Hexagonal NaSb3H10 from first principles

NaSb3H10 was derived from NaSb3F10 (P63) by replacing F by H.

How was it computed?
Our DFT code relaxed the cell in PBE, with our DFT code's soft PAW datasets, plane waves to 420 eV, Gaussian smearing of 0.02 eV. That geometry also served for the hybrid HSE06@PBE (GPAW). A copy was also relaxed with r2SCAN (our DFT code).

Computing times, on virtual CPUs of a shared Intel Xeon (Granite Rapids) server
Method | k-points | One run
PBE (our DFT code) | 3×3×3 | 2 min on 1 CPU
r2SCAN (our DFT code) | 3×3×3 | 52 s on 1 CPU
HSE06@PBE (GPAW) | 2×2×2 | not given
One run is the wall time to compute the 28-atom cell from scratch, at fixed geometry with those k-points, plus any analysis of its bands, orbitals and charges, which differs between methods.

An atom moved by 2.2 Å as the cell relaxed, so its bonds may not be those that it was built with. The cell's proportions changed by 22% as it relaxed.

Where are the atoms?
{"space_group": "P63 (No. 173)", "abc_angstrom": [9.988, 9.988, 7.895], "angles": [90, 90, 120], "sites": [["H", "2b", 0.6667, 0.3333, 0.3757], ["H", "6c", 0.5937, 0.0311, 0.33], ["H", "6c", 0.3938, 0.0693, 0.4761], ["H", "6c", 0.1227, 0.4445, 0.2499], ["Na", "2b", 0.3333, 0.6667, 0.1542], ["Sb", "6c", 0.4585, 0.0816, 0.2697]]}

What does the calculation predict?
Method | Band gap (eV) | Formation energy (eV/atom) | Volume per atom (Å³) | Mean static permittivity
PBE | 2.80 | 0.225 | 24.36 | 8.6
HSE06@PBE | 3.55 | n/a | n/a | n/a
r2SCAN | 3.22 | 0.216 | 22.65 | n/a

In PBE the valence edge is mainly H s. The machine-learned potential SevenNet-0 has no result, as it relaxes the crystal to another structure.

What is known of its stability?
At 0 K, PBE finds no imaginary vibration at the zone centre. In PBE it is unstable against its elements.